Relaxed structures: W3Mo

One point defect at a time was put into W3Mo: Mo vacancy; W vacancy (site 2 of 2). The perfect cell has 32 atoms. Its lattice was held, and the atoms relaxed.

A neutral Mo vacancy in W3Mo (P2/m), 32-atom cell, relaxed in PBEsol (VASP):
{"group": "C2/m", "cell": {"a": 13.726, "b": 8.928, "c": 10.444, "beta": 128.58}, "sites": [["Mo", "2a", 0, 0, 0], ["Mo", "2b", 0, 0.5, 0], ["Mo", "2d", 0, 0.5, 0.5], ["Mo", "4i", 0.2479, 0, 0.7483], ["Mo", "4i", 0.2482, 0, 0.2502], ["W", "4i", 0.1243, 0.5, 0.8726], ["W", "4i", 0.1248, 0, 0.3764], ["W", "4i", 0.1249, 0, 0.8732], ["W", "4i", 0.1261, 0.5, 0.3751], ["W", "8j", 0.0611, 0.2496, 0.1871], ["W", "8j", 0.0615, 0.249, 0.6856], ["W", "8j", 0.1861, 0.2476, 0.5622], ["W", "8j", 0.1885, 0.2504, 0.0642]]}

A neutral W vacancy (site 2 of 2) in W3Mo (P2/m), 32-atom cell, relaxed in PBEsol (VASP):
{"group": "C2/m", "cell": {"a": 13.726, "b": 8.928, "c": 10.444, "beta": 128.58}, "sites": [["Mo", "4i", 0.1243, 0.5, 0.3724], ["Mo", "4i", 0.1247, 0, 0.3736], ["Mo", "4i", 0.1251, 0, 0.8768], ["Mo", "4i", 0.1262, 0.5, 0.875], ["W", "2b", 0, 0.5, 0], ["W", "2c", 0, 0, 0.5], ["W", "2d", 0, 0.5, 0.5], ["W", "4i", 0.2477, 0, 0.2486], ["W", "4i", 0.2485, 0, 0.7508], ["W", "8j", 0.0619, 0.2498, 0.6881], ["W", "8j", 0.0629, 0.2488, 0.1864], ["W", "8j", 0.185, 0.2474, 0.0611], ["W", "8j", 0.1876, 0.2503, 0.5633]]}
